Relaxed structures: GeSi3O8

In GeSi3O8, every Ge atom was replaced by Ti, Zr, Sn or Hf. Each began in the structure of GeSi3O8, and the atoms and the lattice relaxed within its symmetry.

GeSi3O8 (Fmm2), unstable to distortion according to a learned potential, relaxed in r2SCAN (VASP):
{"group": "Fmm2", "cell": {"a": 5.317, "b": 12.73, "c": 12.993}, "sites": [["Ge", "4a", 0, 0, 0.8238], ["O", "8b", 0.25, 0.25, 0.0061], ["O", "8c", 0, 0.1029, 0.1012], ["O", "8c", 0, 0.113, 0.8968], ["O", "8d", 0.2431, 0, 0.2448], ["Si", "4a", 0, 0, 0.1728], ["Si", "8c", 0, 0.1791, 0.0028]]}

TiSi3O8 (Fmm2), relaxed in r2SCAN (VASP):
{"group": "Fmm2", "cell": {"a": 5.376, "b": 12.794, "c": 13.406}, "sites": [["O", "8b", 0.25, 0.25, 0.4907], ["O", "8c", 0, 0.1031, 0.9008], ["O", "8c", 0, 0.1139, 0.098], ["O", "8d", 0.2388, 0, 0.76], ["Si", "4a", 0, 0, 0.8324], ["Si", "8c", 0, 0.1806, 0.9953], ["Ti", "4a", 0, 0, 0.1777]]}

ZrSi3O8 (Fmm2), relaxed in r2SCAN (VASP):
{"group": "Fmm2", "cell": {"a": 5.447, "b": 12.925, "c": 13.955}, "sites": [["O", "8b", 0.25, 0.25, 0.0157], ["O", "8c", 0, 0.1018, 0.0956], ["O", "8c", 0, 0.1216, 0.9066], ["O", "8d", 0.2334, 0, 0.2321], ["Si", "4a", 0, 0, 0.1618], ["Si", "8c", 0, 0.1827, 0.0078], ["Zr", "4a", 0, 0, 0.8226]]}

SnSi3O8 (Fmm2), unstable to distortion according to a learned potential, relaxed in r2SCAN (VASP):
{"group": "Fmm2", "cell": {"a": 5.415, "b": 12.922, "c": 13.647}, "sites": [["O", "8b", 0.25, 0.25, 0.4849], ["O", "8c", 0, 0.1009, 0.904], ["O", "8c", 0, 0.1246, 0.098], ["O", "8d", 0.2372, 0, 0.7659], ["Si", "4a", 0, 0, 0.8347], ["Si", "8c", 0, 0.1822, 0.9927], ["Sn", "4a", 0, 0, 0.1744]]}

HfSi3O8 (Fmm2), unstable to distortion according to a learned potential, relaxed in r2SCAN (VASP):
{"group": "Fmm2", "cell": {"a": 5.444, "b": 12.902, "c": 13.839}, "sites": [["Hf", "4a", 0, 0, 0.8226], ["O", "8b", 0.25, 0.25, 0.0147], ["O", "8c", 0, 0.102, 0.0962], ["O", "8c", 0, 0.1206, 0.9057], ["O", "8d", 0.2337, 0, 0.2335], ["Si", "4a", 0, 0, 0.1629], ["Si", "8c", 0, 0.1825, 0.0072]]}

TiSi3O8 (Fmm2), held on the lattice of GeSi3O8, relaxed in r2SCAN (VASP):
{"group": "Fmm2", "cell": {"a": 5.317, "b": 12.728, "c": 12.993}, "sites": [["O", "8b", 0.25, 0.25, 0.4883], ["O", "8c", 0, 0.1033, 0.9004], ["O", "8c", 0, 0.1185, 0.1021], ["O", "8d", 0.2394, 0, 0.7592], ["Si", "4a", 0, 0, 0.8323], ["Si", "8c", 0, 0.1818, 0.9956], ["Ti", "4a", 0, 0, 0.1763]]}

TiSi3O8 (Fmm2), held on the lattice of GeSi3O8, relaxed in PBEsol (VASP):
{"group": "Fmm2", "cell": {"a": 5.335, "b": 12.781, "c": 13.027}, "sites": [["O", "8b", 0.25, 0.25, 0.0111], ["O", "8c", 0, 0.1038, 0.1002], ["O", "8c", 0, 0.1178, 0.8975], ["O", "8d", 0.2399, 0, 0.2413], ["Si", "4a", 0, 0, 0.168], ["Si", "8c", 0, 0.1815, 0.004], ["Ti", "4a", 0, 0, 0.8237]]}
